Orthorhombic Ti4SiC2 from first principles

Ti4SiC2 was modelled from Ti4SiN2 (Cmcm) by replacing N by C.

The geometry is from r2SCAN (our DFT code, 500 eV cutoff) under symmetry constraints. Values from the hybrid HSE06 (our DFT code), PBEsol (VASP) and the machine-learned potential PET-OMAD-S follow a separate relaxation.

Computing times, on virtual CPUs of a shared AMD EPYC server
Method | k-points | One run
r2SCAN (our DFT code) | 11×11×3 | 84 s on 1 CPU
r2SCAN (VASP) | 11×11×3 | not given
PBEsol (VASP) | 11×11×3 | not given
r2SCAN (our DFT code, second run) | 11×11×3 | 68 s on 1 CPU
HSE06 (our DFT code) | 10×10×3 | 61 s on 8 CPUs
HSEsol (our DFT code) | 10×10×3 | 51 s on 8 CPUs
PET-OMAD-S | n/a | under 1 s on 1 CPU
PBEsol+DMFT (w2dynamics) | 12×12×4 | not given
One run is the wall time to compute the 14-atom cell from scratch, at fixed geometry with those k-points, plus any analysis of its bands, orbitals and charges, which differs between methods. DMFT's k-points and times are for primitive cells, which can have fewer atoms, and one run covers its bands and all the iterations of its loop.

The formation energy's elemental references include diamond-cubic C. HSE06 tends to make a metal's bands too wide and its moments too large, so a GGA is often nearer to measurement. The density of states is a broadened average over interpolated bands, and can be 20% or more from the value at the Fermi level itself.

The crystal is orthorhombic (Cmcm). Its primitive cell in fractional coordinates:
a, b, c = 5.424, 5.424, 10.898 Å; α, β, γ = 90°, 90°, 146.34°
C 0.635 0.365 0.0605
C 0.365 0.635 0.9395
C 0.365 0.635 0.5605
C 0.635 0.365 0.4395
Si 0.8903 0.1097 0.25
Si 0.1097 0.8903 0.75
Ti 0 0 0
Ti 0 0 0.5
Ti 0.5803 0.4197 0.25
Ti 0.4197 0.5803 0.75
Ti 0.7376 0.2624 0.6062
Ti 0.2624 0.7376 0.3938
Ti 0.2624 0.7376 0.1062
Ti 0.7376 0.2624 0.8938

Formation energy (eV/atom): r2SCAN gives −0.920, HSE06 gives −0.926, PBEsol gives −0.863, PET-OMAD-S gives −0.877
Volume per atom (Å³): r2SCAN gives 12.69, HSE06 gives 12.50, PBEsol gives 12.43, PET-OMAD-S gives 12.41
Bulk modulus (GPa): PET-OMAD-S gives 175
Density of states within 0.4 eV of E_F (states/eV per atom): r2SCAN gives 0.46, HSE06 gives 0.33, PBEsol gives 0.50

It has no band gap in r2SCAN, and the states at the Fermi level are mainly Ti d. It has none in HSE06 or HSEsol either. Dynamical mean-field theory (PBEsol+DMFT in w2dynamics; U = 4.6 eV and J = 0.57 eV on Ti d) describes the paramagnet at 600 K. Such results depend on U and J. The paramagnet is a Fermi liquid. It has a mass enhancement of 1.2 and no large unscreened d moment.

At 0 K, PET-OMAD-S finds no imaginary vibration in a supercell of 56 atoms.